Relaxed structures: MgZn7S8

Biaxial strain was applied to MgZn7S8 in the (0001) plane. Positive strain is tensile. The atoms and the rest of the lattice relaxed, so that the only stress is the imposed one.

MgZn7S8 (P3m1), +1% biaxial strain in the (0001) plane, relaxed in PBE (VASP):
{"group": "P3m1", "cell": {"a": 7.819, "c": 6.295}, "sites": [["Mg", "1c", "2/3", "1/3", 0.9977], ["S", "1b", "1/3", "2/3", 0.8764], ["S", "1c", "2/3", "1/3", 0.3884], ["S", "3d", 0.1671, 0.3342, 0.3751], ["S", "3d", 0.3245, 0.1623, 0.8738], ["Zn", "1b", "1/3", "2/3", 0.4993], ["Zn", "3d", 0.1665, 0.333, 0.9984], ["Zn", "3d", 0.3302, 0.1651, 0.4988]]}

MgZn7S8 (P3m1), +2% biaxial strain in the (0001) plane, relaxed in PBE (VASP):
{"group": "P3m1", "cell": {"a": 7.897, "c": 6.258}, "sites": [["Mg", "1a", 0, 0, 0.0048], ["S", "1a", 0, 0, 0.6108], ["S", "1b", "1/3", "2/3", 0.1223], ["S", "3d", 0.0008, 0.5004, 0.6235], ["S", "3d", 0.3424, 0.1712, 0.1247], ["Zn", "1b", "1/3", "2/3", 0.5018], ["Zn", "3d", 0.3363, 0.1682, 0.5025], ["Zn", "3d", 0.5002, 0.0004, 0.0027]]}

MgZn7S8 (P3m1), +3% biaxial strain in the (0001) plane, relaxed in PBE (VASP):
{"group": "P3m1", "cell": {"a": 7.974, "c": 6.22}, "sites": [["Mg", "1a", 0, 0, 0.0073], ["S", "1a", 0, 0, 0.61], ["S", "1b", "1/3", "2/3", 0.121], ["S", "3d", 0.0008, 0.5004, 0.6222], ["S", "3d", 0.3426, 0.1713, 0.1233], ["Zn", "1b", "1/3", "2/3", 0.5028], ["Zn", "3d", 0.3362, 0.1681, 0.5037], ["Zn", "3d", 0.5003, 0.0006, 0.0037]]}

MgZn7S8 (P3m1), +3% biaxial strain in the (0001) plane, other dimensions held, relaxed in PBE (VASP):
{"group": "P3m1", "cell": {"a": 7.974, "c": 6.335}, "sites": [["Mg", "1a", 0, 0, 0.0039], ["S", "1a", 0, 0, 0.6108], ["S", "1b", "1/3", "2/3", 0.1229], ["S", "3d", 0.0007, 0.5003, 0.6241], ["S", "3d", 0.3423, 0.1712, 0.1252], ["Zn", "1b", "1/3", "2/3", 0.5016], ["Zn", "3d", 0.3364, 0.1682, 0.5018], ["Zn", "3d", 0.5004, 0.0008, 0.0026]]}
